Relaxed structures: SrB4S7

In SrB4S7, one Sr atom in 4 was replaced by K, Ba or La. All runs used one cell of 48 atoms, in which the atoms and the lattice relaxed.

K substituting for Sr in SrB4S7 (Pmn21), 1 in 4, spin-polarized, relaxed in PBEsol (GPAW):
48
Lattice="0 5.46 5.2474 0 -5.4819 5.2701 13.0899 0 0" pbc="T T T"
S 4.892 -1.155 2.079
S 8.198 -1.155 2.079
S 0 1.754 2.133
S 3.163 1.845 2.053
S 9.927 1.845 2.053
S 1.611 -0.905 2.289
S 11.479 -0.905 2.289
K 6.545 1.634 2.299
B 3.232 -1.79 2.707
B 9.857 -1.79 2.707
B 1.61 0.941 2.777
B 11.48 0.941 2.777
S 1.602 -4.304 4.702
S 11.487 -4.304 4.702
S 3.382 -1.874 4.699
S 9.708 -1.874 4.699
S 1.618 1.157 4.685
S 11.472 1.157 4.685
S 3.389 3.591 4.692
S 9.7 3.591 4.692
S 6.545 -1.78 4.84
S 6.545 3.699 4.809
S 4.888 -4.6 4.872
S 8.202 -4.6 4.872
Sr 0 -1.667 4.941
S 4.91 0.882 4.912
S 8.18 0.882 4.912
Sr 0 3.787 4.92
B 3.289 -3.712 5.331
B 9.801 -3.712 5.331
B 3.293 1.755 5.332
B 9.797 1.755 5.332
B 4.911 -0.937 5.441
B 8.179 -0.937 5.441
B 4.926 4.533 5.423
B 8.163 4.533 5.423
S 4.878 -1.108 7.342
S 8.212 -1.108 7.342
S 3.142 1.838 7.32
S 9.948 1.838 7.32
S 0 1.724 7.382
Sr 6.545 1.674 7.535
S 1.61 -0.929 7.561
S 11.48 -0.929 7.561
B 3.245 -1.804 7.974
B 9.845 -1.804 7.974
B 1.603 0.916 8.047
B 11.487 0.916 8.047

Ba substituting for Sr in SrB4S7 (Pmn21), 1 in 4, relaxed in PBEsol (GPAW):
48
Lattice="0 5.4761 5.2782 0 -5.4749 5.2769 13.106 0 0" pbc="T T T"
S 4.903 -1.181 2.067
S 8.203 -1.181 2.067
S 3.151 1.865 2.063
S 9.955 1.865 2.063
S 0 1.765 2.166
S 1.614 -0.898 2.301
S 11.492 -0.898 2.301
Ba 6.553 1.663 2.288
B 3.233 -1.784 2.714
B 9.873 -1.784 2.714
B 1.611 0.941 2.803
B 11.495 0.941 2.803
S 1.616 -4.306 4.711
S 11.49 -4.306 4.711
S 3.391 -1.862 4.708
S 9.715 -1.862 4.708
S 1.625 1.161 4.71
S 11.481 1.161 4.71
S 3.391 3.606 4.709
S 9.715 3.606 4.709
S 6.553 -1.756 4.819
S 6.553 3.724 4.815
S 4.896 -4.591 4.895
S 8.21 -4.591 4.895
Sr 0 -1.68 4.944
Sr 0 3.787 4.941
S 4.915 0.899 4.954
S 8.191 0.899 4.954
B 3.29 -3.698 5.345
B 9.816 -3.698 5.345
B 3.291 1.776 5.361
B 9.815 1.776 5.361
B 4.929 4.534 5.44
B 8.177 4.534 5.44
B 4.93 -0.937 5.451
B 8.176 -0.937 5.451
S 4.889 -1.114 7.357
S 8.217 -1.114 7.357
S 0 1.763 7.438
S 3.142 1.86 7.351
S 9.964 1.86 7.351
S 1.607 -0.903 7.587
S 11.499 -0.903 7.587
Sr 6.553 1.697 7.572
B 3.238 -1.775 7.993
B 9.868 -1.775 7.993
B 1.603 0.94 8.083
B 11.503 0.94 8.083

La substituting for Sr in SrB4S7 (Pmn21), 1 in 4, relaxed in PBEsol (GPAW):
48
Lattice="0 5.4259 5.2293 0 -5.4296 5.2332 13.0649 0 0" pbc="T T T"
S 4.932 -1.098 2.073
S 8.133 -1.098 2.073
La 6.532 1.719 2.13
S 3.195 1.827 2.063
S 9.87 1.827 2.063
S 0 1.763 2.151
S 1.609 -0.902 2.267
S 11.456 -0.902 2.267
B 3.237 -1.752 2.692
B 9.828 -1.752 2.692
B 1.601 0.928 2.777
B 11.463 0.928 2.777
S 1.628 -4.301 4.69
S 11.437 -4.301 4.69
S 3.373 -1.837 4.675
S 9.692 -1.837 4.675
S 1.63 1.129 4.679
S 11.435 1.129 4.679
S 3.378 3.594 4.681
S 9.687 3.594 4.681
S 6.532 -1.818 4.818
S 6.532 3.637 4.751
S 4.95 -4.522 4.902
S 8.115 -4.522 4.902
Sr 0 -1.696 4.867
S 4.943 0.895 4.874
S 8.122 0.895 4.874
Sr 0 3.736 4.865
B 3.303 -3.663 5.319
B 9.762 -3.663 5.319
B 3.302 1.759 5.301
B 9.763 1.759 5.301
B 4.925 -0.936 5.393
B 8.14 -0.936 5.393
B 4.957 4.498 5.398
B 8.108 4.498 5.398
S 4.927 -1.145 7.3
S 8.138 -1.145 7.3
S 3.17 1.841 7.287
S 9.895 1.841 7.287
S 0 1.751 7.381
S 1.625 -0.906 7.495
S 11.44 -0.906 7.495
Sr 6.532 1.704 7.481
B 3.245 -1.773 7.937
B 9.82 -1.773 7.937
B 1.608 0.924 8.017
B 11.457 0.924 8.017
